Relaxed structures: Y2V2O7

In Y2V2O7, one O atom in 21 (site 3 of 3) was replaced by N, S or Cl. All runs used one cell of 33 atoms, in which the atoms and the lattice relaxed.

Y2V2O7 (C2/m), spin-polarized, relaxed in r2SCAN:
{"group": "C2/m", "cell": {"a": 6.689, "b": 9.394, "c": 5.13, "beta": 100.89}, "sites": [["O", "2c", 0, 0, 0.5], ["O", "4i", 0.0855, 0.5, 0.2788], ["O", "8j", 0.2305, 0.1602, 0.2101], ["V", "4i", 0.2402, 0, 0.403], ["Y", "4g", 0, 0.311, 0]]}

Y2V2O7 (C2/m), spin-polarized, relaxed in PBEsol:
{"group": "C2/m", "cell": {"a": 6.593, "b": 9.393, "c": 5.123, "beta": 100.6}, "sites": [["O", "2c", 0, 0, 0.5], ["O", "4i", 0.0811, 0.5, 0.2795], ["O", "8j", 0.2283, 0.1605, 0.209], ["V", "4i", 0.2431, 0, 0.4011], ["Y", "4g", 0, 0.3119, 0]]}

Y2V2O7 (C2/m), spin-polarized, relaxed in r2SCAN+D3(BJ)-ATM:
{"group": "C2/m", "cell": {"a": 6.674, "b": 9.372, "c": 5.12, "beta": 100.81}, "sites": [["O", "2c", 0, 0, 0.5], ["O", "4i", 0.0848, 0.5, 0.2784], ["O", "8j", 0.2308, 0.1606, 0.2108], ["V", "4i", 0.2408, 0, 0.4034], ["Y", "4g", 0, 0.3107, 0]]}

N substituting for O (site 3 of 3) in Y2V2O7 (C2/m), 1 in 21, spin-polarized, relaxed in r2SCAN:
33
Lattice="5.7588 -0.0071 5.0099 4.3428 4.6943 -5.0184 -4.3452 4.6845 5.0075" pbc="T T T"
V 5.356 4.705 -2.964
O 3.67 4.667 -2.576
V 1.925 4.645 -1.971
O 6.264 4.686 -1.428
O 1.981 6.212 -1.067
O 1.992 3.174 -1.025
Y -0.028 2.86 0.035
Y 0.002 6.513 0.003
Y 3.36 7.605 -0.017
Y 3.366 1.738 0.053
O 4.713 3.175 1.05
O 4.699 6.186 1.024
O 1.365 7.93 1.053
N 1.33 1.407 1.172
O 0.24 4.698 1.401
O 6.942 4.703 1.373
V 4.59 4.688 2
O 2.871 4.693 2.506
V 1.156 4.696 3.002
O -1.164 4.694 3.645
O 5.535 4.677 3.597
O 4.407 1.452 3.895
O 1.045 6.208 3.944
O 4.422 7.924 3.9
O 1.052 3.205 3.974
Y 2.377 1.764 4.965
Y 2.383 7.616 4.97
O 3.748 3.142 6.009
O 3.763 6.251 6.016
O -0.398 4.657 6.395
V 3.805 4.695 6.978
O 2.055 4.695 7.607
V 0.398 4.68 7.953

N substituting for O (site 3 of 3) in Y2V2O7 (C2/m), 1 in 21, spin-polarized, relaxed in PBEsol:
33
Lattice="5.7043 -0.0057 5.0045 4.296 4.6784 -5.0052 -4.2992 4.6731 4.9977" pbc="T T T"
V 5.328 4.692 -2.962
O 3.641 4.655 -2.54
V 1.925 4.639 -1.964
O 6.241 4.67 -1.414
O 1.973 6.194 -1.06
O 1.972 3.153 -1.031
Y -0.017 2.862 0.029
Y 0.004 6.482 0
Y 3.33 7.591 -0.003
Y 3.329 1.731 0.057
O 4.658 3.167 1.047
O 4.647 6.165 1.019
O 1.341 7.901 1.035
N 1.315 1.425 1.164
O 0.228 4.685 1.393
O 6.864 4.684 1.383
V 4.556 4.673 1.998
O 2.847 4.682 2.502
V 1.133 4.686 3
O -1.144 4.68 3.614
O 5.481 4.669 3.596
O 4.371 1.469 3.909
O 1.037 6.198 3.94
O 4.379 7.881 3.918
O 1.05 3.198 3.98
Y 2.358 1.75 4.954
Y 2.361 7.6 4.967
O 3.703 3.15 6.016
O 3.714 6.208 6.018
O -0.419 4.648 6.372
V 3.749 4.677 6.975
O 2.044 4.678 7.578
V 0.367 4.668 7.954

N substituting for O (site 3 of 3) in Y2V2O7 (C2/m), 1 in 21, spin-polarized, relaxed in r2SCAN+D3(BJ)-ATM:
33
Lattice="5.7523 -0.0071 5.0027 4.3334 4.6825 -5.0061 -4.3348 4.6705 4.994" pbc="T T T"
V 5.347 4.694 -2.953
O 3.661 4.653 -2.572
V 1.919 4.634 -1.968
O 6.254 4.674 -1.42
O 1.978 6.198 -1.068
O 1.986 3.159 -1.027
Y -0.027 2.848 0.032
Y 0.002 6.499 0.003
Y 3.357 7.582 -0.015
Y 3.361 1.738 0.055
O 4.694 6.174 1.029
O 4.708 3.163 1.055
O 1.367 7.907 1.052
N 1.331 1.408 1.174
O 0.238 4.685 1.394
O 6.927 4.69 1.373
V 4.585 4.675 2.001
O 2.868 4.679 2.503
V 1.15 4.683 2.995
O -1.152 4.68 3.636
O 5.528 4.666 3.596
O 4.399 1.451 3.886
O 1.043 6.198 3.927
O 4.414 7.898 3.891
O 1.051 3.191 3.963
Y 2.376 1.76 4.957
Y 2.382 7.592 4.959
O 3.746 3.128 6.004
O 3.761 6.237 6.009
O -0.389 4.644 6.376
V 3.809 4.681 6.967
O 2.06 4.682 7.594
V 0.402 4.665 7.935

S substituting for O (site 3 of 3) in Y2V2O7 (C2/m), 1 in 21, spin-polarized, relaxed in r2SCAN:
33
Lattice="5.8084 -0.0773 5.013 4.377 4.7481 -5.0821 -4.4416 4.7303 5.0124" pbc="T T T"
V 5.564 4.485 -2.874
O 3.852 4.43 -2.456
V 2.166 4.653 -2.077
O 6.391 4.546 -1.325
O 1.899 3.149 -1.13
O 2.028 6.159 -1.115
Y 3.439 1.793 -0.126
Y 3.391 7.659 -0.096
O 4.697 6.129 0.94
O 1.379 7.937 0.91
O 4.724 3.228 1.046
O 7.218 4.715 1.328
O 0.092 4.788 1.299
S 1.366 1.867 1.626
V 4.403 4.713 1.941
O 2.765 4.738 2.381
V 0.969 4.704 2.999
O 5.325 4.747 3.472
O -1.187 4.697 3.588
O 4.435 7.959 3.829
O 4.42 1.382 3.867
O 0.993 6.316 3.897
O 1.065 3.34 4.222
Y 5.64 2.977 4.839
Y 2.364 1.708 4.942
Y 5.774 6.491 4.912
Y 2.382 7.603 5.042
O 3.705 3.129 5.932
O 3.796 6.266 5.987
O -0.582 4.693 6.42
V 3.793 4.677 6.904
O 1.983 4.703 7.527
V 0.332 4.66 7.93

S substituting for O (site 3 of 3) in Y2V2O7 (C2/m), 1 in 21, spin-polarized, relaxed in PBEsol:
33
Lattice="5.6999 -0.0757 4.9989 4.2997 4.7411 -5.0716 -4.3649 4.7302 5.007" pbc="T T T"
V 5.355 4.535 -2.878
O 3.672 4.536 -2.496
V 1.96 4.682 -2.035
O 6.23 4.519 -1.364
O 1.89 3.112 -1.114
O 1.988 6.199 -1.069
Y 3.38 1.761 -0.122
Y 3.32 7.685 -0.066
O 4.604 6.153 0.891
O 1.301 7.993 0.919
O 4.647 3.175 0.997
O 6.951 4.702 1.301
O 0.129 4.779 1.326
S 1.377 1.918 1.69
V 4.443 4.697 1.897
O 2.777 4.716 2.425
V 1.045 4.693 2.974
O 5.396 4.721 3.471
O -1.172 4.681 3.566
O 0.997 6.28 3.844
O 4.336 7.919 3.843
O 4.352 1.376 3.895
O 1.072 3.391 4.215
Y 5.561 2.964 4.844
Y 2.311 1.69 4.896
Y 5.665 6.479 4.911
Y 2.337 7.595 5.011
O 3.625 3.125 5.936
O 3.694 6.199 5.971
O -0.562 4.711 6.383
V 3.706 4.648 6.904
O 1.978 4.668 7.519
V 0.305 4.647 7.929

S substituting for O (site 3 of 3) in Y2V2O7 (C2/m), 1 in 21, spin-polarized, relaxed in r2SCAN+D3(BJ)-ATM:
33
Lattice="5.7976 -0.0775 5.0009 4.3603 4.7292 -5.0604 -4.4312 4.7244 4.9975" pbc="T T T"
V 5.555 4.474 -2.863
O 3.843 4.417 -2.446
V 2.159 4.635 -2.071
O 6.379 4.526 -1.315
O 1.891 3.129 -1.13
O 2.021 6.138 -1.108
Y 3.425 1.784 -0.122
Y 3.378 7.632 -0.086
O 4.688 6.109 0.941
O 1.368 7.923 0.901
O 4.71 3.208 1.051
O 7.2 4.697 1.327
O 0.089 4.778 1.296
S 1.37 1.887 1.65
V 4.393 4.694 1.943
O 2.755 4.73 2.383
V 0.966 4.697 2.993
O 5.316 4.73 3.47
O -1.188 4.683 3.579
O 4.413 7.927 3.819
O 4.414 1.379 3.861
O 0.982 6.313 3.875
O 1.068 3.355 4.232
Y 5.632 2.964 4.836
Y 2.36 1.708 4.921
Y 5.758 6.475 4.899
Y 2.371 7.579 5.034
O 3.699 3.114 5.926
O 3.786 6.25 5.977
O -0.597 4.688 6.401
V 3.783 4.663 6.89
O 1.976 4.692 7.502
V 0.325 4.651 7.907

Cl substituting for O (site 3 of 3) in Y2V2O7 (C2/m), 1 in 21, spin-polarized, relaxed in r2SCAN:
33
Lattice="5.9002 0.0022 5.0993 4.3877 4.5333 -5.0293 -4.4519 4.6714 5.106" pbc="T T T"
V 5.428 3.72 -2.435
O 3.702 4.022 -2.232
V 1.953 4.47 -1.9
O 6.731 4.429 -1.288
O 2.06 6.08 -1.098
O 1.779 2.936 -0.914
Y 3.496 1.799 -0.127
Y 0.04 6.399 -0.039
Y 3.403 7.508 0.031
O 4.833 6.107 0.929
O 4.856 3.076 1.021
O 1.466 7.548 1.131
O 0.501 4.633 1.427
O 7.065 4.599 1.498
Cl 1.239 1.445 1.638
V 4.87 4.618 1.981
O 3.076 4.743 2.532
V 1.413 4.819 2.908
O -1.487 4.694 3.646
O 5.652 4.636 3.698
O 1.058 6.466 3.71
O 4.422 1.594 3.986
O 1.149 3.529 4.062
O 4.49 7.715 4.095
Y 2.412 1.821 4.964
Y 5.692 2.931 5.102
Y 2.519 7.462 5.275
O 3.706 3.208 6.22
O 3.921 6.037 6.233
O -0.531 4.752 6.353
V 3.493 4.647 7.234
O 1.85 4.765 7.653
V 0.033 4.705 8.109

Cl substituting for O (site 3 of 3) in Y2V2O7 (C2/m), 1 in 21, spin-polarized, relaxed in PBEsol:
33
Lattice="5.8546 0.0081 5.0976 4.3389 4.5006 -5.005 -4.4009 4.6465 5.0905" pbc="T T T"
V 5.368 3.684 -2.399
O 3.667 4.031 -2.229
V 1.922 4.455 -1.904
O 6.656 4.423 -1.274
O 2.045 6.047 -1.074
O 1.779 2.928 -0.911
Y 3.461 1.785 -0.118
Y 0.039 6.356 -0.023
Y 3.377 7.461 0.042
O 4.778 6.044 0.969
O 4.801 3.066 1.059
O 1.451 7.497 1.154
O 0.449 4.592 1.406
O 7.017 4.575 1.5
Cl 1.252 1.404 1.599
V 4.777 4.586 2.015
O 3.047 4.698 2.539
V 1.351 4.785 2.919
O 5.603 4.613 3.683
O -1.411 4.678 3.66
O 1.039 6.479 3.705
O 4.401 1.577 3.973
O 1.128 3.455 4.071
O 4.456 7.681 4.077
Y 2.398 1.819 4.963
Y 5.659 2.914 5.111
Y 2.495 7.437 5.263
O 3.69 3.174 6.194
O 3.894 6.037 6.206
O -0.491 4.723 6.368
V 3.524 4.629 7.218
O 1.86 4.734 7.673
V 0.097 4.693 8.086

Cl substituting for O (site 3 of 3) in Y2V2O7 (C2/m), 1 in 21, spin-polarized, relaxed in r2SCAN+D3(BJ)-ATM:
33
Lattice="5.899 0.0008 5.0931 4.3743 4.5103 -5.01 -4.446 4.6622 5.0928" pbc="T T T"
V 5.419 3.701 -2.418
O 3.695 4.003 -2.214
V 1.944 4.45 -1.893
O 6.725 4.405 -1.276
O 2.054 6.06 -1.095
O 1.766 2.914 -0.914
Y 3.488 1.794 -0.128
Y 0.036 6.381 -0.038
Y 3.397 7.476 0.039
O 4.824 6.08 0.94
O 4.849 3.058 1.029
O 1.462 7.523 1.135
O 0.496 4.616 1.424
O 7.058 4.577 1.503
Cl 1.247 1.451 1.648
V 4.86 4.596 1.989
O 3.073 4.722 2.536
V 1.408 4.803 2.904
O -1.484 4.682 3.641
O 5.648 4.617 3.699
O 1.055 6.451 3.705
O 4.418 1.592 3.976
O 1.146 3.516 4.061
O 4.48 7.684 4.089
Y 2.411 1.819 4.951
Y 5.686 2.914 5.104
Y 2.514 7.43 5.273
O 3.703 3.192 6.212
O 3.926 6.021 6.226
O -0.528 4.744 6.338
V 3.493 4.633 7.225
O 1.848 4.756 7.639
V 0.034 4.697 8.088
